Computed properties of LuRhF6 (Fm-3m)

This crystal was built from LaRhF6 (Fm-3m) by replacing La by Lu.

How was it computed?
We optimised the atoms and lattice with plane-wave HSE06 in VASP, keeping the symmetry. For comparison we relaxed it with r2SCAN (VASP) and the machine-learned potential SevenNet-0+D3(BJ).

Computing times, on virtual CPUs of a shared Intel Xeon server
Method | k-points | One run
HSE06 (VASP) | 3×3×3 | not given
r2SCAN (VASP) | 6×6×6 | not given
rSCAN (GPAW) | 6×6×6 | 3.1 min on 6 CPUs
DD-r2SCANH (VASP) | 3×3×3 | not given
SevenNet-0+D3(BJ) | n/a | under 1 s on 1 CPU
PBEsol+DMFT (w2dynamics) | 10×10×10 | not given
One run is the wall time to compute the 8-atom cell from scratch, at fixed geometry with those k-points, plus any analysis of its bands, orbitals and charges, which differs between methods. One run of DD-r2SCANH (VASP) leaves out the run for its permittivity. Semilocal runs correct the energies, forces and stresses of HSE06 (VASP) for a coarse k-mesh, and a single run's time leaves them out. DMFT's k-points and times are for primitive cells, which can have fewer atoms, and one run covers its bands and all the iterations of its loop.

A machine-learned potential finds that this structure, once disturbed, distorts and gains at least 7 meV per atom. Optical values are for the mean permittivity over polarisations, from direct transitions, broadened by 0.1 eV or more, and lack excitons, local fields and phonons. They have a k-mesh of their own (12×12×12), which can leave them a few per cent off. For HSE06 they come from its own bands, often on a coarser mesh. The onset of absorption is not the band gap. In tests on known crystals, it was typically 23% too low in PBEsol and 8% too low in r2SCAN, but 9% too high with the hybrid HSE06. The HSE06 k-mesh is coarse, which can put its gap about 0.05 eV off.

Where are the atoms?
data_LuRhF6
_symmetry_space_group_name_H-M 'Fm-3m'
_symmetry_Int_Tables_number 225
_cell_length_a 8.207
_cell_length_b 8.207
_cell_length_c 8.207
_cell_angle_alpha 90
_cell_angle_beta 90
_cell_angle_gamma 90
loop_
_atom_site_label
_atom_site_fract_x
_atom_site_fract_y
_atom_site_fract_z
F1 0 0 0.2604
Rh1 0 0 0.5
Lu1 0 0 0

What does the calculation predict?
Property | HSE06 | r2SCAN | SevenNet-0+D3(BJ)
Band gap (eV) | 4.43 | 2.43 | n/a
Formation energy (eV/atom) | −3.030 | −3.038 | −2.721
Volume per atom (Å³) | 17.28 | 17.21 | 17.23
Onset of strong absorption (10 per μm), in eV | 7.48 | 4.70 | n/a

In HSE06 the gap is direct. The hybrid DD-r2SCANH in the program VASP disagrees on the band gap, giving 7.55 eV. The Bethe-Salpeter method HSE06+BSE in the program VASP has no result, as its attraction between an electron and a hole came out nearly as large as the gap, or larger. Dynamical mean-field theory (PBEsol+DMFT in w2dynamics; U = 4.5 eV and J = 0.67 eV on Rh d; a static U of 12 eV on F p; no 4f states) describes the paramagnet at 600 K. Such results depend on U and J, and a gap is typically 0.6 eV off. The paramagnet is an insulator, whose states are 88% Rh d just below the gap and 82% just above. It has a gap of about 3.5 eV and no large unscreened d moment.

What is known of its stability?
At 0 K, PBEsol in the program GPAW finds it unstable, with imaginary vibration at the zone centre (down to 52i cm⁻¹).